Relaxed structures: AlICl6

In AlICl6, one I atom in 6 was replaced by Br or Te. All runs used one cell of 48 atoms, in which the atoms and the lattice relaxed.

Br substituting for I in AlICl6 (P21), 1 in 6, relaxed in r2SCAN+D3(BJ):
48
Lattice="7.044 0.0294 -6.8483 -0.0623 -10.8945 -0.0182 -11.1112 -0.0754 -7.0917" pbc="T T T"
Cl -3.194 -4.963 -11.817
Br -1.505 -1.66 -11.67
Cl -2.682 -8.49 -10.72
Cl -5.805 -6.707 -10.47
Cl -3.302 -1.112 -10.517
Cl 0.232 -6.567 -10.392
Cl -6.471 -3.149 -10.289
Cl -0.491 -2.957 -10.228
Cl -5.873 -10.6 -9.228
I -7.705 -7.211 -9.196
Cl 0.034 -10.43 -9.128
I -1.671 -7.105 -9.132
Cl -3.792 -4.042 -8.256
Cl 2.215 -4.042 -8.222
Cl -9.904 -7.519 -7.415
Cl -3.868 -7.456 -7.367
Cl 2.157 -7.436 -7.293
Al 0.419 -10.861 -7.093
Cl -6.778 -5.547 -7.094
Al -5.586 -0.066 -7.123
Al -10.636 -5.493 -6.983
Cl -0.744 -5.507 -6.97
Cl -9.415 -0.209 -6.978
Al 6.574 0.023 -6.955
Cl 5.335 -5.503 -6.908
Al -4.6 -5.44 -6.898
Cl -3.402 -0.105 -6.89
Cl 2.662 -0.041 -6.885
Al 1.439 -5.418 -6.822
Cl -6.369 -2.024 -6.589
Cl -0.23 -1.988 -6.603
Cl 5.819 -1.989 -6.503
Cl -6.481 -9.482 -5.889
Cl -0.405 -9.482 -5.729
Cl 5.678 -9.48 -5.624
Cl -4.212 -5.009 -4.865
Cl 1.865 -4.984 -4.799
I -2.43 -1.718 -4.799
I 3.605 -1.677 -4.76
Cl -3.692 -8.549 -3.761
Cl 2.387 -8.549 -3.665
Cl -4.341 -1.222 -3.539
Cl 1.699 -1.187 -3.488
Cl -0.743 -6.683 -3.445
Cl -1.398 -3.113 -3.231
Cl -0.902 -10.455 -2.161
I -2.662 -7.157 -2.19
Cl 1.274 -4.068 -1.298

Br substituting for I in AlICl6 (P21), 1 in 6, relaxed in rVV10:
48
Lattice="7.0183 0.0343 -6.8064 -0.0729 -10.8187 -0.0212 -11.1078 -0.0877 -7.0864" pbc="T T T"
Cl -3.234 -4.932 -11.734
Br -1.575 -1.672 -11.577
Cl -2.69 -8.482 -10.762
Cl -5.739 -6.633 -10.476
Cl 0.287 -6.481 -10.384
Cl -3.439 -1.038 -10.424
Cl -6.49 -3.182 -10.175
Cl -0.532 -2.994 -10.101
Cl -5.855 -10.535 -9.26
I -7.693 -7.191 -9.211
Cl 0.013 -10.358 -9.142
I -1.669 -7.074 -9.135
Cl -3.793 -3.987 -8.238
Cl 2.195 -3.982 -8.19
Cl -9.912 -7.51 -7.407
Cl -3.882 -7.437 -7.341
Cl 2.134 -7.413 -7.253
Al 0.397 -10.78 -7.084
Cl -6.813 -5.509 -7.061
Al -5.574 -0.079 -7.114
Al -10.644 -5.462 -6.966
Cl -9.394 -0.214 -6.982
Al 6.473 -10.781 -6.945
Cl -0.791 -5.468 -6.918
Cl 5.275 -5.456 -6.853
Al -4.613 -5.399 -6.872
Cl -3.371 -0.098 -6.892
Cl 2.673 -0.039 -6.877
Al 1.413 -5.374 -6.779
Cl -6.365 -2.049 -6.587
Cl -0.237 -2.003 -6.576
Cl 5.795 -1.998 -6.468
Cl -6.505 -9.386 -5.91
Cl -0.435 -9.38 -5.717
Cl 5.622 -9.365 -5.602
Cl -4.222 -4.969 -4.817
Cl 1.845 -4.944 -4.735
I -2.452 -1.726 -4.746
I 3.567 -1.68 -4.696
Cl -3.701 -8.544 -3.833
Cl 2.379 -8.541 -3.724
Cl -0.677 -6.608 -3.473
Cl -4.427 -1.179 -3.511
Cl 1.607 -1.133 -3.433
Cl -1.406 -3.144 -3.139
Cl -0.914 -10.38 -2.198
I -2.65 -7.128 -2.226
Cl 1.279 -4.009 -1.289

Te substituting for I in AlICl6 (P21), 1 in 6, spin-polarized, relaxed in r2SCAN+D3(BJ):
48
Lattice="7.1421 -0.0596 -6.8972 0.0755 -10.9123 -0.016 -11.1546 0.0668 -7.0279" pbc="T T T"
Cl -3.026 -4.872 -11.792
Te -1.332 -1.729 -11.7
Cl -2.654 -8.499 -10.669
Cl 0.33 -6.699 -10.373
Cl -5.763 -6.643 -10.428
Cl -3.204 -1.219 -10.434
Cl -6.394 -3.004 -10.283
Cl -0.293 -3.124 -10.172
Cl 0.202 -10.451 -9.161
Cl -5.893 -10.376 -9.146
I -7.666 -7.095 -9.14
I -1.582 -7.144 -9.092
Cl -9.775 -3.946 -8.294
Cl -3.657 -4.049 -8.222
Cl 2.45 -4.061 -8.136
Cl 2.342 -7.463 -7.263
Cl -3.794 -7.43 -7.312
Cl -9.855 -7.341 -7.337
Al 0.601 -10.897 -7.127
Al 6.71 -10.916 -7.085
Al -5.57 0.011 -7.124
Cl -6.685 -5.477 -7.033
Cl -0.572 -5.537 -6.985
Cl 2.705 -0.082 -6.95
Cl -9.504 -0.001 -7.012
Cl 5.536 -5.553 -6.926
Al -10.582 -5.317 -6.914
Cl -3.381 0.011 -6.931
Al -4.502 -5.405 -6.847
Al 1.61 -5.449 -6.791
Cl -6.213 -2.014 -6.681
Cl -0.212 -1.996 -6.648
Cl 5.883 -2.019 -6.587
Cl -0.204 -9.511 -5.757
Cl -6.354 -9.59 -5.711
Cl 5.881 -9.54 -5.711
I -2.405 -1.666 -4.862
Cl -4.137 -4.974 -4.811
Cl 1.964 -5.017 -4.753
I 3.696 -1.694 -4.817
Cl 2.425 -8.555 -3.658
Cl -3.668 -8.504 -3.7
Cl -4.288 -1.196 -3.553
Cl 1.791 -1.223 -3.534
Cl -0.694 -6.667 -3.431
Cl -1.348 -3.073 -3.321
Cl -0.853 -10.426 -2.215
I -2.601 -7.12 -2.147

Te substituting for I in AlICl6 (P21), 1 in 6, spin-polarized, relaxed in rVV10:
48
Lattice="7.1073 -0.0553 -6.8551 0.0751 -10.8352 -0.0097 -11.1322 0.0702 -7.0182" pbc="T T T"
Cl -3.047 -4.838 -11.697
Te -1.365 -1.727 -11.62
Cl -2.671 -8.489 -10.699
Cl 0.39 -6.616 -10.357
Cl -5.671 -6.536 -10.42
Cl -3.294 -1.199 -10.363
Cl -6.393 -3.022 -10.173
Cl -0.303 -3.153 -10.068
Cl 0.198 -10.368 -9.167
Cl -5.899 -10.283 -9.161
I -1.578 -7.11 -9.086
I -7.634 -7.047 -9.15
Cl -9.744 -3.876 -8.264
Cl -3.65 -3.982 -8.172
Cl 2.452 -3.989 -8.082
Cl -3.796 -7.403 -7.268
Cl -9.834 -7.317 -7.323
Cl 2.321 -7.431 -7.217
Al -5.501 -10.802 -7.135
Al 0.586 -10.807 -7.107
Al 6.688 -10.832 -7.048
Cl -6.711 -5.432 -6.976
Cl -9.448 0.004 -7.004
Cl -0.613 -5.485 -6.929
Cl 5.476 -5.509 -6.858
Al -10.564 -5.272 -6.888
Cl 2.712 -0.066 -6.935
Cl -3.363 0.008 -6.944
Al -4.506 -5.358 -6.796
Al 1.591 -5.394 -6.74
Cl -6.234 -2.009 -6.67
Cl -0.225 -2.006 -6.633
Cl 5.852 -2.031 -6.56
Cl -6.352 -9.464 -5.699
Cl -0.239 -9.403 -5.738
Cl 5.84 -9.437 -5.674
I -2.427 -1.669 -4.814
I 3.655 -1.69 -4.752
Cl 1.937 -4.967 -4.679
Cl -4.148 -4.933 -4.737
Cl -3.658 -8.495 -3.768
Cl 2.425 -8.528 -3.726
Cl -4.364 -1.154 -3.513
Cl 1.696 -1.165 -3.48
Cl -0.612 -6.579 -3.448
Cl -1.346 -3.096 -3.235
Cl -0.822 -10.348 -2.246
I -2.575 -7.089 -2.176
